Relaxed structures: TiZr2C2

Biaxial strain was applied to TiZr2C2 in the (001) plane. Positive strain is tensile. Indices refer to the conventional cell of the ordered crystal (Immm). The atoms and the rest of the lattice relaxed, so that the only stress is the imposed one.

TiZr2C2 (Immm), relaxed in HSE12:
{"group": "Immm", "cell": {"a": 3.2, "b": 4.683, "c": 9.466}, "sites": [["C", "4j", 0, 0.5, 0.3414], ["Ti", "2a", 0, 0, 0], ["Zr", "4i", 0, 0, 0.3234]]}

TiZr2C2 (Immm), +1% biaxial strain in the (001) plane, relaxed in r2SCAN:
{"group": "Immm", "cell": {"a": 3.257, "b": 4.755, "c": 9.473}, "sites": [["C", "4j", 0, 0.5, 0.34], ["Ti", "2a", 0, 0, 0], ["Zr", "4i", 0, 0, 0.3235]]}

TiZr2C2 (Immm), +1% biaxial strain in the (001) plane, relaxed in PBEsol:
{"group": "Immm", "cell": {"a": 3.229, "b": 4.71, "c": 9.382}, "sites": [["C", "4j", 0, 0.5, 0.3401], ["Ti", "2a", 0, 0, 0], ["Zr", "4i", 0, 0, 0.3248]]}

TiZr2C2 (Immm), +1% biaxial strain in the (001) plane, relaxed in HSE06:
{"group": "Immm", "cell": {"a": 3.237, "b": 4.733, "c": 9.437}, "sites": [["C", "4j", 0, 0.5, 0.3409], ["Ti", "2a", 0, 0, 0], ["Zr", "4i", 0, 0, 0.323]]}

TiZr2C2 (Immm), +1% biaxial strain in the (001) plane, relaxed in HSE12:
{"group": "Immm", "cell": {"a": 3.232, "b": 4.73, "c": 9.428}, "sites": [["C", "4j", 0, 0.5, 0.3411], ["Ti", "2a", 0, 0, 0], ["Zr", "4i", 0, 0, 0.3228]]}

TiZr2C2 (Immm), +2% biaxial strain in the (001) plane, relaxed in r2SCAN:
{"group": "Immm", "cell": {"a": 3.289, "b": 4.802, "c": 9.437}, "sites": [["C", "4j", 0, 0.5, 0.3397], ["Ti", "2a", 0, 0, 0], ["Zr", "4i", 0, 0, 0.323]]}

TiZr2C2 (Immm), +2% biaxial strain in the (001) plane, relaxed in PBEsol:
{"group": "Immm", "cell": {"a": 3.26, "b": 4.756, "c": 9.344}, "sites": [["C", "4j", 0, 0.5, 0.3398], ["Ti", "2a", 0, 0, 0], ["Zr", "4i", 0, 0, 0.3243]]}

TiZr2C2 (Immm), +2% biaxial strain in the (001) plane, relaxed in HSE06:
{"group": "Immm", "cell": {"a": 3.269, "b": 4.78, "c": 9.4}, "sites": [["C", "4j", 0, 0.5, 0.3405], ["Ti", "2a", 0, 0, 0], ["Zr", "4i", 0, 0, 0.3224]]}

TiZr2C2 (Immm), +2% biaxial strain in the (001) plane, relaxed in HSE12:
{"group": "Immm", "cell": {"a": 3.264, "b": 4.777, "c": 9.391}, "sites": [["C", "4j", 0, 0.5, 0.3408], ["Ti", "2a", 0, 0, 0], ["Zr", "4i", 0, 0, 0.3223]]}

TiZr2C2 (Immm), +3% biaxial strain in the (001) plane, relaxed in r2SCAN:
{"group": "Immm", "cell": {"a": 3.321, "b": 4.849, "c": 9.401}, "sites": [["C", "4j", 0, 0.5, 0.3393], ["Ti", "2a", 0, 0, 0], ["Zr", "4i", 0, 0, 0.3226]]}

TiZr2C2 (Immm), +3% biaxial strain in the (001) plane, relaxed in PBEsol:
{"group": "Immm", "cell": {"a": 3.292, "b": 4.803, "c": 9.306}, "sites": [["C", "4j", 0, 0.5, 0.3395], ["Ti", "2a", 0, 0, 0], ["Zr", "4i", 0, 0, 0.3238]]}

TiZr2C2 (Immm), +3% biaxial strain in the (001) plane, relaxed in HSE06:
{"group": "Immm", "cell": {"a": 3.301, "b": 4.827, "c": 9.364}, "sites": [["C", "4j", 0, 0.5, 0.3402], ["Ti", "2a", 0, 0, 0], ["Zr", "4i", 0, 0, 0.3219]]}

TiZr2C2 (Immm), +3% biaxial strain in the (001) plane, relaxed in HSE12:
{"group": "Immm", "cell": {"a": 3.296, "b": 4.824, "c": 9.356}, "sites": [["C", "4j", 0, 0.5, 0.3405], ["Ti", "2a", 0, 0, 0], ["Zr", "4i", 0, 0, 0.3218]]}

TiZr2C2 (Immm), +3% biaxial strain in the (001) plane, other dimensions held, relaxed in r2SCAN:
{"group": "Immm", "cell": {"a": 3.321, "b": 4.849, "c": 9.511}, "sites": [["C", "4j", 0, 0.5, 0.3396], ["Ti", "2a", 0, 0, 0], ["Zr", "4i", 0, 0, 0.3215]]}

TiZr2C2 (Immm), +3% biaxial strain in the (001) plane, other dimensions held, relaxed in PBEsol:
{"group": "Immm", "cell": {"a": 3.292, "b": 4.803, "c": 9.422}, "sites": [["C", "4j", 0, 0.5, 0.3398], ["Ti", "2a", 0, 0, 0], ["Zr", "4i", 0, 0, 0.3227]]}

TiZr2C2 (Immm), +3% biaxial strain in the (001) plane, other dimensions held, relaxed in HSE06:
{"group": "Immm", "cell": {"a": 3.301, "b": 4.827, "c": 9.475}, "sites": [["C", "4j", 0, 0.5, 0.3405], ["Ti", "2a", 0, 0, 0], ["Zr", "4i", 0, 0, 0.3209]]}

TiZr2C2 (Immm), +3% biaxial strain in the (001) plane, other dimensions held, relaxed in HSE12:
{"group": "Immm", "cell": {"a": 3.296, "b": 4.824, "c": 9.466}, "sites": [["C", "4j", 0, 0.5, 0.3407], ["Ti", "2a", 0, 0, 0], ["Zr", "4i", 0, 0, 0.3208]]}
